Relaxed structures: Ba3SrMg4

In Ba3SrMg4, every Sr atom was replaced by Li, Na or Eu. Each began in the structure of Ba3SrMg4, and the atoms and the lattice relaxed within its symmetry.

Ba3LiMg4 (P4/mmm), relaxed in PBEsol (VASP):
{"group": "P4/mmm", "cell": {"a": 3.992, "c": 17.354}, "sites": [["Ba", "1a", 0, 0, 0], ["Ba", "2g", 0, 0, 0.27], ["Li", "1b", 0, 0, 0.5], ["Mg", "2h", 0.5, 0.5, 0.1342], ["Mg", "2h", 0.5, 0.5, 0.4099]]}

Ba3NaMg4 (P4/mmm), relaxed in PBEsol (VASP):
{"group": "P4/mmm", "cell": {"a": 4.127, "c": 17.129}, "sites": [["Ba", "1a", 0, 0, 0], ["Ba", "2g", 0, 0, 0.2637], ["Mg", "2h", 0.5, 0.5, 0.1312], ["Mg", "2h", 0.5, 0.5, 0.3999], ["Na", "1b", 0, 0, 0.5]]}

Ba3NaMg4 (P4/mmm), held on the lattice of Ba3SrMg4, relaxed in r2SCAN (VASP):
{"group": "P4/mmm", "cell": {"a": 4.369, "c": 16.982}, "sites": [["Ba", "1a", 0, 0, 0], ["Ba", "2g", 0, 0, 0.2639], ["Mg", "2h", 0.5, 0.5, 0.1311], ["Mg", "2h", 0.5, 0.5, 0.4031], ["Na", "1b", 0, 0, 0.5]]}

Ba3NaMg4 (P4/mmm), held on the lattice of Ba3SrMg4, relaxed in PBEsol (VASP):
{"group": "P4/mmm", "cell": {"a": 4.254, "c": 16.864}, "sites": [["Ba", "1a", 0, 0, 0], ["Ba", "2g", 0, 0, 0.2628], ["Mg", "2h", 0.5, 0.5, 0.1307], ["Mg", "2h", 0.5, 0.5, 0.3993], ["Na", "1b", 0, 0, 0.5]]}
